Relaxed structures: KMnBi

One point defect at a time was put into KMnBi: Mn vacancy; Bi-on-Mn antisite. The perfect cell has 24 atoms. Its lattice was held, and the atoms relaxed.

KMnBi (P4/nmm), spin-polarized, relaxed in PBEsol (VASP):
{"group": "P4/nmm", "origin": 2, "cell": {"a": 4.614, "c": 8.291}, "sites": [["Bi", "2c", 0.25, 0.25, 0.1919], ["K", "2c", 0.25, 0.25, 0.656], ["Mn", "2a", 0.25, 0.75, 0]]}

A neutral Mn vacancy in KMnBi (P4/nmm), 24-atom cell, spin-polarized, relaxed in r2SCAN (VASP):
{"group": "I-4m2", "cell": {"a": 9.517, "c": 16.646}, "sites": [["Bi", "8i", 0, 0.2457, 0.6023], ["Bi", "8i", 0, 0.2525, 0.0897], ["K", "8i", 0, 0.2422, 0.8345], ["K", "8i", 0, 0.2532, 0.3251], ["Mn", "2b", 0, 0, 0.5], ["Mn", "4f", 0, 0.5, 0.5058], ["Mn", "8g", 0.2443, 0.2443, 0.5]]}

A neutral Mn vacancy in KMnBi (P4/nmm), 24-atom cell, spin-polarized, relaxed in PBEsol (VASP):
{"group": "I-4m2", "cell": {"a": 9.229, "c": 16.582}, "sites": [["Bi", "8i", 0, 0.2528, 0.8288], ["Bi", "8i", 0, 0.2566, 0.353], ["K", "8i", 0, 0.2413, 0.0767], ["K", "8i", 0, 0.2593, 0.5849], ["Mn", "2c", 0, 0.5, 0.25], ["Mn", "4e", 0, 0, 0.258], ["Mn", "8h", 0.236, 0.264, 0.25]]}

A neutral Bi-on-Mn antisite in KMnBi (P4/nmm), 24-atom cell, spin-polarized, relaxed in r2SCAN (VASP):
{"group": "I-4m2", "cell": {"a": 9.517, "c": 16.646}, "sites": [["Bi", "2a", 0, 0, 0], ["Bi", "8i", 0, 0.2508, 0.5985], ["Bi", "8i", 0, 0.276, 0.1077], ["K", "8i", 0, 0.2379, 0.3256], ["K", "8i", 0, 0.249, 0.8268], ["Mn", "2b", 0, 0, 0.5], ["Mn", "4f", 0, 0.5, 0.5026], ["Mn", "8g", 0.2487, 0.2487, 0]]}

A neutral Bi-on-Mn antisite in KMnBi (P4/nmm), 24-atom cell, spin-polarized, relaxed in PBEsol (VASP):
{"group": "I-4m2", "cell": {"a": 9.229, "c": 16.582}, "sites": [["Bi", "2a", 0, 0, 0], ["Bi", "8i", 0, 0.2507, 0.5962], ["Bi", "8i", 0, 0.2809, 0.1062], ["K", "8i", 0, 0.2343, 0.3236], ["K", "8i", 0, 0.2493, 0.8273], ["Mn", "2b", 0, 0, 0.5], ["Mn", "4f", 0, 0.5, 0.5033], ["Mn", "8g", 0.249, 0.249, 0]]}
